Relaxed structures: Al3PAs2

In Al3PAs2, every Al atom was replaced by Ga or In. Each began in the structure of Al3PAs2, and the atoms and the lattice relaxed within its symmetry.

Ga3PAs2 (P3m1), held on the lattice of Al3PAs2, relaxed in PBE (VASP):
{"group": "P3m1", "cell": {"a": 3.999, "c": 9.798}, "sites": [["As", "1b", "1/3", "2/3", 0.9197], ["As", "1c", "2/3", "1/3", 0.58], ["Ga", "1a", 0, 0, 0.0069], ["Ga", "1b", "1/3", "2/3", 0.6668], ["Ga", "1c", "2/3", "1/3", 0.3266], ["P", "1a", 0, 0, 0.2501]]}
